Orthorhombic KAg3ZrSe2S2 from first principles

This crystal was modelled from KAg3ZrSe4 (P-43m) by replacing 50% of the Se by S in an ordered pattern.

How was it computed?
VASP relaxed the cell in r2SCAN, with PBE PAW potentials (S, K_sv, Se, Zr_sv, Ag), a 450 eV cutoff, Gaussian smearing of 0.02 eV. That geometry also served for G0W0@HSE06 (VASP).

Computing times, on virtual CPUs of a shared Intel Xeon server
Method | k-points | One run
r2SCAN (VASP) | 4×4×4 | not given
r2SCAN (GPAW) | 4×4×4 | 4.6 min on 8 CPUs
MS-PBEl (VASP) | 4×4×4 | not given
LAK (VASP) | 4×4×4 | not given
B3LYP (VASP) | 3×3×3 | not given
HSE06 (VASP) | 3×3×3 | not given
G0W0@HSE06 (VASP) | 2×2×2 | not given
evGW0@PBEsol (VASP) | 2×2×2 | not given
One run is the wall time to compute the 9-atom cell from scratch, at fixed geometry with those k-points, plus any analysis of its bands, orbitals and charges, which differs between methods. Semilocal runs correct the energies, forces and stresses of B3LYP (VASP) and HSE06 (VASP) for a coarse k-mesh, and a single run's time leaves them out.

The G0W0@HSE06 gap is rough, as its basis and k-mesh aren't fully converged. The formation energy's elemental references include the S8 molecule.

Where are the atoms?
data_KAg3ZrSe2S2
_symmetry_space_group_name_H-M 'Cmm2'
_symmetry_Int_Tables_number 35
_cell_length_a 8.384
_cell_length_b 9.558
_cell_length_c 6.274
_cell_angle_alpha 90
_cell_angle_beta 90
_cell_angle_gamma 90
loop_
_atom_site_label
_atom_site_fract_x
_atom_site_fract_y
_atom_site_fract_z
K1 0 0 0.1063
S1 0 0.2967 0.2584
Se1 0.2473 0 0.7113
Zr1 0 0.5 0.4843
Ag1 0 0.5 0.9811
Ag2 0.25 0.25 0.4944

What does the calculation predict?
Property | Method and value
Band gap (eV) | r2SCAN gives 1.54, G0W0@HSE06 gives 2.52
Formation energy (eV/atom) | r2SCAN gives −0.903
Volume per atom (Å³) | r2SCAN gives 27.94

In r2SCAN the gap is indirect; the valence edge is mainly Se p and Ag d. The self-consistent evGW0@PBEsol in the program VASP gives a band gap of 2.15 eV. Local-orbital LDA in the program SIESTA disagrees on the volume per atom, giving 24.91 Å³. The hybrid B3LYP in the program VASP disagrees on the volume per atom, giving 30.77 Å³.

What is known of its stability?
At 0 K, r2SCAN finds almost no stiffness against one strain. Its r2SCAN energy of mixing from KAg3ZrSe4 and KAg3ZrS4 in the P-43m structure is −9 meV/atom.